Computed properties of AgSi2As3 (Cmc21)

This crystal was built from NaSi2N3 (Cmc21) by replacing Na by Ag, then replacing N by As.

We optimised the atoms and lattice with plane-wave PBE in our DFT code, keeping the symmetry. We then ran the hybrid HSE06@PBE (GPAW) on the result. For comparison we relaxed it with the machine-learned potential PET-OMat-S and r2SCAN+D3(BJ)-ATM (our DFT code).

Computing times, on virtual CPUs of a shared Intel Xeon (Granite Rapids) server
Method | k-points | One run
PBE (our DFT code) | 5×5×5 | 3 min on 1 CPU
r2SCAN+D3(BJ)-ATM (our DFT code) | 5×5×5 | 3.3 min on 1 CPU
HSE06@PBE (GPAW) | 3×3×3 | not given
PET-OMat-S | n/a | under 1 s on 1 CPU
One run is the wall time to compute the 12-atom cell from scratch, at fixed geometry with those k-points, plus any analysis of its bands, orbitals and charges, which differs between methods.

Property | Method and value
Band gap (eV) | PBE gives 0.54, HSE06@PBE gives 1.21, r2SCAN+D3(BJ)-ATM gives 0.98
Formation energy (eV/atom) | PBE gives 0.004, PET-OMat-S gives 0.017, r2SCAN+D3(BJ)-ATM gives −0.026
Volume per atom (Å³) | PBE gives 22.97, PET-OMat-S gives 23.10, r2SCAN+D3(BJ)-ATM gives 22.00
Bulk modulus (GPa) | PBE gives 64, PET-OMat-S gives 63, r2SCAN+D3(BJ)-ATM gives 76
Harmonic-mean electron mass (m_e) | PBE gives 0.057, r2SCAN+D3(BJ)-ATM gives 0.354
Harmonic-mean hole mass (m_e) | PBE gives 0.11, r2SCAN+D3(BJ)-ATM gives 0.17

In PBE the gap is direct; the valence edge is mainly As p.

At 0 K, PBE finds no imaginary vibration at the zone centre.

The crystal is orthorhombic, Cmc21 (No. 36), with a = 11.992 Å, b = 6.967 Å, c = 6.597 Å. Its sites are As 4a (0, 0.313, 0.090), 8b (0.3237, 0.338, 0.123); Ag 4a (0, 0.328, 0.479); Si 8b (0.3334, 0.340, 0.494). Si has 4 As at 2.35 to 2.45 Å; Ag has 4 As at 2.57 to 2.61 Å.